Crystal record: HfW3O8 (C222)

This crystal was derived from HfTi3O8 (C222; itself made from TiO2 by substitution) by replacing Ti by W.

Method
Structure relaxed by r2SCAN in the program VASP.

Computing times, on virtual CPUs of a shared Intel Xeon server
Method | k-points | One run
r2SCAN (VASP) | 7×7×6 | 5.4 min on 2 CPUs
LAK (VASP) | 7×7×6 | 4.7 min on 2 CPUs
HSE06 (VASP) | 4×4×3 | 5.3 min on 16 CPUs
One run is the wall time to compute the 12-atom cell from scratch, at fixed geometry with those k-points, plus any analysis of its bands, orbitals and charges, which differs between methods.

The density of states is a broadened average over interpolated bands, and can be 20% or more from the value at the Fermi level itself.

Structure
data_HfW3O8
_symmetry_space_group_name_H-M 'C222'
_symmetry_Int_Tables_number 21
_cell_length_a 5.651
_cell_length_b 8.549
_cell_length_c 5.662
_cell_angle_alpha 90
_cell_angle_beta 90
_cell_angle_gamma 90
loop_
_atom_site_label
_atom_site_fract_x
_atom_site_fract_y
_atom_site_fract_z
O1 0 0.2499 0.5
O2 0.2539 0.0027 0.7457
O3 0 0.2497 0
W1 0.25 0.25 0.7449
W2 0 0.5 0.5
Hf1 0 0 0

Properties
Method | Formation energy (eV/atom) | Volume per atom (Å³) | Density of states within 0.4 eV of E_F (states/eV per atom)
r2SCAN | −2.293 | 11.40 | 0.29

It has no band gap in r2SCAN, and the states at the Fermi level are mainly W d and O p. The machine-learned potential MACE-MPA-0 has no result, as it relaxes the crystal to another structure.